Crystal record: HfZrNi2Cu2Al2 (P3m1)

HfZrNi2Cu2Al2 was built from ZrNiCuAl (P-3m1) by making a 1 + 1 superlattice of Zr and Hf (0001) planes.

How was it computed?
The geometry is from r2SCAN (our DFT code, 500 eV cutoff) under symmetry constraints. Values from the hybrid HSE06 (our DFT code), PBEsol (our DFT code) and the machine-learned potential PET-OMat-S follow a separate relaxation.

Computing times, on virtual CPUs of a shared AMD EPYC server
Method | k-points | One run
r2SCAN (our DFT code) | 11×11×5 | 1.7 min on 1 CPU
r2SCAN (VASP) | 11×11×5 | not given
PBEsol (our DFT code) | 11×11×5 | 69 s on 1 CPU
MGGAC (VASP) | 11×11×5 | not given
r2SCAN+rVV10 (our DFT code) | 11×11×5 | 50 s on 1 CPU
HSE06 (our DFT code) | 10×10×5 | 63 s on 8 CPUs
PET-OMat-S | n/a | under 1 s on 1 CPU
One run is the wall time to compute the 8-atom cell from scratch, at fixed geometry with those k-points, plus any analysis of its bands, orbitals and charges, which differs between methods.

The properties listed below are for a state with no moment on Ni. HSE06 tends to make a metal's bands too wide and its moments too large, so a GGA is often nearer to measurement. The density of states is a broadened average over interpolated bands, and can be 20% or more from the value at the Fermi level itself.

Where are the atoms?
The crystal is trigonal (P3m1). Its primitive cell in POSCAR format:
HfZrNi2Cu2Al2
1.0
4.1279 0 0
-2.064 3.5749 0
0 0 7.9905
Al Ni Cu Hf Zr
2 2 2 1 1
Direct
0 0 0.0027
0 0 0.4976
0.6667 0.3333 0.9176
0.3333 0.6667 0.086
0.6667 0.3333 0.5842
0.3333 0.6667 0.4119
0.6667 0.3333 0.2402
0.3333 0.6667 0.7599

What is known of its stability?
At 0 K, PET-OMat-S finds no imaginary vibration in a supercell of 32 atoms.

What does the calculation predict?
Property | Method and value
Formation energy (eV/atom) | r2SCAN gives −0.523, HSE06 gives −0.511, PBEsol gives −0.515, PET-OMat-S gives −0.501
Volume per atom (Å³) | r2SCAN gives 14.74, HSE06 gives 14.85, PBEsol gives 14.54, PET-OMat-S gives 14.94
Bulk modulus (GPa) | PET-OMat-S gives 135
Density of states within 0.4 eV of E_F (states/eV per atom) | r2SCAN gives 0.46, HSE06 gives 0.36, PBEsol gives 0.51

It has no band gap in r2SCAN. It has none in HSE06 either.